Relaxed structures: SnPb3Se4

One point defect at a time was put into SnPb3Se4: Sn-on-Se antisite (next to 4 Pb and 2 Sn); Pb vacancy; Sn vacancy. The perfect cell has 32 atoms. Its lattice was held, and the atoms relaxed.

A neutral Sn-on-Se antisite (next to 4 Pb and 2 Sn) in SnPb3Se4 (Pm-3m), 32-atom cell, relaxed in PBEsol (VASP):
{"group": "I4/mmm", "cell": {"a": 12.139, "c": 12.139}, "sites": [["Pb", "8f", 0.25, 0.25, 0.25], ["Pb", "8i", 0, 0.2539, 0], ["Pb", "8j", 0, 0.25, 0.5], ["Se", "2b", 0, 0, 0.5], ["Se", "4c", 0, 0.5, 0], ["Se", "8h", 0.2492, 0.2492, 0.5], ["Se", "16n", 0, 0.2506, 0.2508], ["Sn", "2a", 0, 0, 0], ["Sn", "4d", 0, 0.5, 0.25], ["Sn", "4e", 0, 0, 0.2528]]}

A neutral Pb vacancy in SnPb3Se4 (Pm-3m), 32-atom cell, relaxed in PBEsol (VASP):
{"group": "I4/mmm", "cell": {"a": 12.139, "c": 12.139}, "sites": [["Pb", "2b", 0, 0, 0.5], ["Pb", "4c", 0, 0.5, 0], ["Pb", "16n", 0, 0.2465, 0.2469], ["Se", "4d", 0, 0.5, 0.25], ["Se", "4e", 0, 0, 0.2506], ["Se", "8f", 0.25, 0.25, 0.25], ["Se", "8i", 0, 0.2496, 0], ["Se", "8j", 0, 0.2502, 0.5], ["Sn", "8h", 0.2454, 0.2454, 0]]}

A neutral Sn vacancy in SnPb3Se4 (Pm-3m), 32-atom cell, relaxed in PBEsol (VASP):
{"group": "Im-3m", "cell": {"a": 12.139}, "sites": [["Pb", "24h", 0, 0.2473, 0.2473], ["Se", "8c", 0.25, 0.25, 0.25], ["Se", "12d", 0, 0.25, 0.5], ["Se", "12e", 0, 0, 0.265], ["Sn", "6b", 0, 0, 0.5]]}
